Relaxed structures: GaAlP2

Biaxial strain was applied to GaAlP2 in the (110) plane. Positive strain is tensile. Indices refer to the conventional cell of the ordered crystal (P-4m2). On the cubic axes of the simpler crystal in which Al and Ga aren't told apart, (110) is of the type {100}. The atoms and the rest of the lattice relaxed, so that the only stress is the imposed one.

GaAlP2 (P-4m2), relaxed in optB88-vdW (SIESTA):
{"group": "P-4m2", "cell": {"a": 3.922, "c": 5.533}, "sites": [["Al", "1c", 0.5, 0.5, 0.5], ["Ga", "1a", 0, 0, 0], ["P", "2g", 0, 0.5, 0.7482]]}

GaAlP2 (P-4m2), +1.2% biaxial strain in the (110) plane, relaxed in LDA (VASP):
{"group": "C222", "cell": {"a": 5.359, "b": 5.488, "c": 5.481}, "sites": [["Al", "2c", 0, 0.5, 0.5], ["Ga", "2a", 0, 0, 0], ["P", "4k", 0.25, 0.25, 0.7511]]}

GaAlP2 (P-4m2), +1.2% biaxial strain in the (110) plane, relaxed in r2SCAN (VASP):
{"group": "C222", "cell": {"a": 5.405, "b": 5.533, "c": 5.523}, "sites": [["Al", "2c", 0, 0.5, 0.5], ["Ga", "2a", 0, 0, 0], ["P", "4k", 0.25, 0.25, 0.7496]]}

GaAlP2 (P-4m2), +1.2% biaxial strain in the (110) plane, relaxed in optB88-vdW (SIESTA):
{"group": "C222", "cell": {"a": 5.487, "b": 5.614, "c": 5.6}, "sites": [["Al", "2c", 0, 0.5, 0.5], ["Ga", "2a", 0, 0, 0], ["P", "4k", 0.25, 0.25, 0.7482]]}

GaAlP2 (P-4m2), +2.4% biaxial strain in the (110) plane, relaxed in LDA (VASP):
{"group": "C222", "cell": {"a": 5.293, "b": 5.553, "c": 5.546}, "sites": [["Al", "2c", 0, 0.5, 0.5], ["Ga", "2a", 0, 0, 0], ["P", "4k", 0.25, 0.25, 0.7512]]}

GaAlP2 (P-4m2), +2.4% biaxial strain in the (110) plane, relaxed in r2SCAN (VASP):
{"group": "C222", "cell": {"a": 5.343, "b": 5.598, "c": 5.588}, "sites": [["Al", "2c", 0, 0.5, 0.5], ["Ga", "2a", 0, 0, 0], ["P", "4k", 0.25, 0.25, 0.7496]]}

GaAlP2 (P-4m2), +2.4% biaxial strain in the (110) plane, relaxed in optB88-vdW (SIESTA):
{"group": "C222", "cell": {"a": 5.425, "b": 5.68, "c": 5.666}, "sites": [["Al", "2c", 0, 0.5, 0.5], ["Ga", "2a", 0, 0, 0], ["P", "4k", 0.25, 0.25, 0.7483]]}

GaAlP2 (P-4m2), +3.6% biaxial strain in the (110) plane, relaxed in PBEsol (Quantum ESPRESSO) (doubtful):
{"group": "C222", "cell": {"a": 5.257, "b": 5.651, "c": 5.643}, "sites": [["Al", "2c", 0, 0.5, 0.5], ["Ga", "2a", 0, 0, 0], ["P", "4k", 0.25, 0.25, 0.7503]]}

GaAlP2 (P-4m2), +3.6% biaxial strain in the (110) plane, relaxed in LDA (VASP):
{"group": "C222", "cell": {"a": 5.225, "b": 5.618, "c": 5.611}, "sites": [["Al", "2c", 0, 0.5, 0.5], ["Ga", "2a", 0, 0, 0], ["P", "4k", 0.25, 0.25, 0.7512]]}

GaAlP2 (P-4m2), +3.6% biaxial strain in the (110) plane, relaxed in r2SCAN (VASP):
{"group": "C222", "cell": {"a": 5.281, "b": 5.664, "c": 5.654}, "sites": [["Al", "2c", 0, 0.5, 0.5], ["Ga", "2a", 0, 0, 0], ["P", "4k", 0.25, 0.25, 0.7496]]}

GaAlP2 (P-4m2), +3.6% biaxial strain in the (110) plane, relaxed in optB88-vdW (SIESTA):
{"group": "C222", "cell": {"a": 5.363, "b": 5.747, "c": 5.732}, "sites": [["Al", "2c", 0, 0.5, 0.5], ["Ga", "2a", 0, 0, 0], ["P", "4k", 0.25, 0.25, 0.7482]]}

GaAlP2 (P-4m2), +3.6% biaxial strain in the (110) plane, other dimensions held, relaxed in PBEsol (Quantum ESPRESSO) (doubtful):
{"group": "C222", "cell": {"a": 5.455, "b": 5.651, "c": 5.643}, "sites": [["Al", "2c", 0, 0.5, 0.5], ["Ga", "2a", 0, 0, 0], ["P", "4k", 0.25, 0.25, 0.7499]]}

GaAlP2 (P-4m2), +3.6% biaxial strain in the (110) plane, other dimensions held, relaxed in LDA (VASP):
{"group": "C222", "cell": {"a": 5.423, "b": 5.618, "c": 5.611}, "sites": [["Al", "2c", 0, 0.5, 0.5], ["Ga", "2a", 0, 0, 0], ["P", "4k", 0.25, 0.25, 0.7509]]}

GaAlP2 (P-4m2), +3.6% biaxial strain in the (110) plane, other dimensions held, relaxed in r2SCAN (VASP):
{"group": "C222", "cell": {"a": 5.467, "b": 5.664, "c": 5.654}, "sites": [["Al", "2c", 0, 0.5, 0.5], ["Ga", "2a", 0, 0, 0], ["P", "4k", 0.25, 0.25, 0.7493]]}

GaAlP2 (P-4m2), +3.6% biaxial strain in the (110) plane, other dimensions held, relaxed in optB88-vdW (SIESTA):
{"group": "C222", "cell": {"a": 5.547, "b": 5.747, "c": 5.732}, "sites": [["Al", "2c", 0, 0.5, 0.5], ["Ga", "2a", 0, 0, 0], ["P", "4k", 0.25, 0.25, 0.7478]]}
